Relaxed structures: InAlN2

The amount of O in strained InAlN2 was varied, by putting it in place of one N atom (next to 1 Al and 3 In) in cells of 36, 16 and 8 atoms. In each cell the atoms and the lattice normal to the strained plane relaxed.

InAlN2 (P3m1), under +1% of biaxial strain in the (0001) plane (on the ordered crystal's own axes), relaxed in PBEsol (Quantum ESPRESSO):
{"group": "P3m1", "cell": {"a": 3.34, "c": 5.407}, "sites": [["Al", "1a", 0, 0, 0.0034], ["In", "1b", "1/3", "2/3", 0.5024], ["N", "1a", 0, 0, 0.3493], ["N", "1b", "1/3", "2/3", 0.905]]}

O substituting for N (next to 1 Al and 3 In) in InAlN2 (P3m1), under +1% of biaxial strain in the (0001) plane (on the ordered crystal's own axes), 5.56% O, relaxed in PBEsol (Quantum ESPRESSO):
{"group": "R3m", "cell": {"a": 10.021, "c": 16.307}, "sites": [["Al", "3a", 0, 0, 0.1073], ["Al", "3a", 0, 0, 0.4464], ["Al", "3a", 0, 0, 0.7796], ["Al", "18c", 0.0001, 0.3338, 0.4458], ["In", "9b", 0.2213, 0.4426, 0.9471], ["In", "9b", 0.2217, 0.4433, 0.6112], ["In", "9b", 0.222, 0.111, 0.6129], ["N", "3a", 0, 0, 0.5612], ["N", "3a", 0, 0, 0.8946], ["N", "9b", 0.2215, 0.1108, 0.0791], ["N", "9b", 0.2218, 0.1109, 0.4135], ["N", "9b", 0.2222, 0.1111, 0.7469], ["N", "18c", 0.0002, 0.3312, 0.2274], ["O", "3a", 0, 0, 0.2202]]}

O substituting for N (next to 1 Al and 3 In) in InAlN2 (P3m1), under +1% of biaxial strain in the (0001) plane (on the ordered crystal's own axes), 12.5% O, relaxed in PBEsol (Quantum ESPRESSO):
16
Lattice="1.6687 2.8937 -5.4717 -1.6716 -2.8919 -5.4717 -6.6806 0 -0.0018" pbc="T T T"
N -5.021 0.97 -9.033
N -1.665 0.98 -9.022
In -3.34 0 -8.191
In -0.006 -0.005 -8.175
N -3.342 0.001 -5.992
N -0.001 0.008 -5.976
Al -6.682 -1.928 -5.451
Al -5.007 0.962 -5.539
Al -3.342 -1.921 -5.431
Al -1.677 0.962 -5.431
O -5.003 0.96 -3.72
N -1.68 0.951 -3.551
In -3.346 0.003 -2.67
In 0.003 0.007 -2.703
N -3.333 -0.004 -0.478
N -0.006 -0.004 -0.504

O substituting for N (next to 1 Al and 3 In) in InAlN2 (P3m1), under +1% of biaxial strain in the (0001) plane (on the ordered crystal's own axes), 25% O, relaxed in PBEsol (Quantum ESPRESSO):
8
Lattice="-1.6702 -2.8928 0 3.3403 0 0 0 0 11.1119" pbc="T T T"
O 0 -1.929 1.739
In 0 0 2.885
N 0 0 5.159
Al 0 -1.929 5.654
N 0 -1.929 7.541
In 0 0 8.338
N 0 0 10.547
Al 0 -1.929 11.03
